Relaxed structures: SnGe2N4

In SnGe2N4, one Ge atom in 8 (site 2 of 2) was replaced by Al or Sb. All runs used one cell of 28 atoms, in which the atoms and the lattice relaxed.

Al substituting for Ge (site 2 of 2) in SnGe2N4 (Cc), 1 in 8, spin-polarized, relaxed in PBE (VASP):
28
Lattice="6.9864 0.0105 0.0519 -0.0446 -5.0999 -5.0793 -0.0295 5.0775 -5.0568" pbc="T T T"
N 6.769 0.015 -9.758
Ge 0.834 -1.251 -8.896
Sn 3.441 0.784 -8.283
N 1.817 -0.277 -7.698
N 0.116 2.255 -7.578
N 5.012 -0.049 -7.227
Ge 5.184 -1.882 -6.88
Al 1.697 3.198 -6.891
Ge 6.062 1.216 -6.34
Sn 1.723 -0.764 -5.743
Sn 5.218 4.314 -5.725
N 1.534 -2.742 -5.265
N 3.565 -4.833 -5.167
N 0.069 0.247 -5.186
N 5.04 2.344 -5.221
N 5.386 -2.291 -5.015
N 1.891 2.774 -5.001
N 3.317 0.034 -4.704
Ge 6.942 -3.219 -4.318
Ge 3.444 1.883 -4.343
Ge 4.346 -1.238 -3.786
Sn 0.015 0.768 -3.237
N 3.316 -2.343 -2.723
N 6.798 2.748 -2.687
N 5.356 -0.255 -2.615
N 3.669 2.288 -2.465
N 1.583 -0.025 -2.197
Ge 2.598 1.214 -1.286

Sb substituting for Ge (site 2 of 2) in SnGe2N4 (Cc), 1 in 8, spin-polarized, relaxed in PBE (VASP):
28
Lattice="6.9899 0.022 0.0613 -0.0596 -5.1736 -5.1712 -0.0277 5.1124 -5.1098" pbc="T T T"
N 6.826 -0.051 -9.958
Ge 0.804 -1.262 -8.917
Sn 3.431 0.715 -8.452
N 6.711 -2.358 -7.833
N 1.802 -0.269 -7.758
N -0.021 2.176 -7.763
N 4.996 -0.072 -7.37
Ge 5.159 -1.888 -6.944
Sb 1.624 3.28 -6.906
Ge 5.983 1.175 -6.428
Sn 1.736 -0.744 -5.784
Sn 5.233 4.345 -5.799
N 3.474 -4.986 -5.297
N 1.534 -2.758 -5.332
N 0.009 0.203 -5.286
N 5.028 2.353 -5.276
N 5.354 -2.369 -5.094
N 3.4 -0.001 -4.792
N 1.848 2.635 -4.799
Ge 6.916 -3.305 -4.458
Ge 3.497 1.821 -4.282
Ge 4.427 -1.244 -3.855
Sn -0.024 0.877 -3.375
N 3.37 -2.409 -2.803
N 5.413 -0.27 -2.652
N 1.666 0.173 -2.413
N 3.729 2.318 -2.442
Ge 2.623 1.306 -1.289
